Relaxed structures: Cu2Mo2O7

In Cu2Mo2O7, a fraction x of the Mo atoms was replaced by W. Every composition used one cell of 22 atoms with 4 of these sites, and the atoms and the lattice relaxed.

Cu2Mo2O7 (P-1), relaxed in r2SCAN:
{"group": "P-1", "cell": {"a": 5.977, "b": 7.11, "c": 7.365, "alpha": 117.07, "beta": 102.98, "gamma": 91.21}, "sites": [["Cu", "2i", 0.1449, 0.4877, 0.6931], ["Cu", "2i", 0.3747, 0.282, 0.2885], ["Mo", "2i", 0.1753, 0.9835, 0.7062], ["Mo", "2i", 0.3607, 0.7529, 0.2532], ["O", "2i", 0.0413, 0.7134, 0.6013], ["O", "2i", 0.1032, 0.9036, 0.353], ["O", "2i", 0.2391, 0.0754, 0.9734], ["O", "2i", 0.2489, 0.6851, 0.9896], ["O", "2i", 0.283, 0.5218, 0.271], ["O", "2i", 0.326, 0.2662, 0.7262], ["O", "2i", 0.4719, 0.9143, 0.6312]]}

Cu2MoWO7 (P-1), relaxed in PBEsol:
{"group": "P-1", "cell": {"a": 6.075, "b": 7.064, "c": 7.152, "alpha": 117.5, "beta": 100.94, "gamma": 92.29}, "sites": [["Cu", "2i", 0.1776, 0.4865, 0.6711], ["Cu", "2i", 0.3988, 0.304, 0.311], ["Mo", "2i", 0.1682, 0.9913, 0.7145], ["O", "2i", 0.0457, 0.7122, 0.5977], ["O", "2i", 0.109, 0.9031, 0.343], ["O", "2i", 0.2306, 0.078, 0.9867], ["O", "2i", 0.2815, 0.6886, 0.9766], ["O", "2i", 0.295, 0.5211, 0.2592], ["O", "2i", 0.3195, 0.2582, 0.7219], ["O", "2i", 0.4662, 0.9105, 0.6275], ["W", "2i", 0.3673, 0.7635, 0.2522]]}

Cu4MoW3O14 (P1), relaxed in PBEsol:
22
Lattice="0.913 0.8861 5.9275 -7.15 -0.0174 -0.2762 3.3112 -6.287 0.1262" pbc="T T T"
O -1.87 -4.461 0.184
O 0.653 -5.58 0.651
Mo -1.685 -6.096 0.929
Cu -3.041 -2.935 0.927
O -6.602 -0.307 1.083
O -4.451 -4.09 1.486
O 0.148 -3.014 1.733
O -4.034 -1.345 1.729
W 1.051 -4.465 2.202
Cu -0.848 -1.569 2.32
O -1.038 -5.314 2.699
O -1.87 -0.094 3.081
Cu -2.079 -3.846 3.454
W -3.993 -0.942 3.572
O -3.065 -2.388 4.027
O 1.102 -4.07 4.05
O 1.521 -1.329 4.317
O 3.652 -5.124 4.636
Cu 0.113 -2.516 4.873
W -1.276 0.662 4.853
O -3.531 0.175 5.107
O -1.043 -0.954 5.641

Cu2W2O7 (P-1), relaxed in r2SCAN:
{"group": "P-1", "cell": {"a": 6.018, "b": 7.199, "c": 7.2, "alpha": 117.65, "beta": 100.52, "gamma": 92.72}, "sites": [["Cu", "2i", 0.1636, 0.4878, 0.6797], ["Cu", "2i", 0.3986, 0.3059, 0.3093], ["O", "2i", 0.0286, 0.7187, 0.6009], ["O", "2i", 0.1075, 0.9029, 0.3461], ["O", "2i", 0.2306, 0.0764, 0.9855], ["O", "2i", 0.2753, 0.6859, 0.9781], ["O", "2i", 0.2905, 0.523, 0.2591], ["O", "2i", 0.3214, 0.2552, 0.7268], ["O", "2i", 0.4619, 0.9095, 0.6281], ["W", "2i", 0.1676, 0.9875, 0.7125], ["W", "2i", 0.3656, 0.7587, 0.2501]]}

Cu2W2O7 (P-1), relaxed in PBEsol:
{"group": "P-1", "cell": {"a": 6.039, "b": 7.131, "c": 7.172, "alpha": 117.81, "beta": 92.9, "gamma": 100.41}, "sites": [["Cu", "2i", 0.1719, 0.675, 0.4878], ["Cu", "2i", 0.4019, 0.3114, 0.3083], ["O", "2i", 0.0277, 0.5988, 0.717], ["O", "2i", 0.1075, 0.344, 0.9021], ["O", "2i", 0.2323, 0.9893, 0.0774], ["O", "2i", 0.2791, 0.9739, 0.6851], ["O", "2i", 0.2942, 0.2588, 0.5223], ["O", "2i", 0.3198, 0.7261, 0.2551], ["O", "2i", 0.4618, 0.6269, 0.9084], ["W", "2i", 0.1671, 0.7124, 0.9888], ["W", "2i", 0.3675, 0.2506, 0.7606]]}
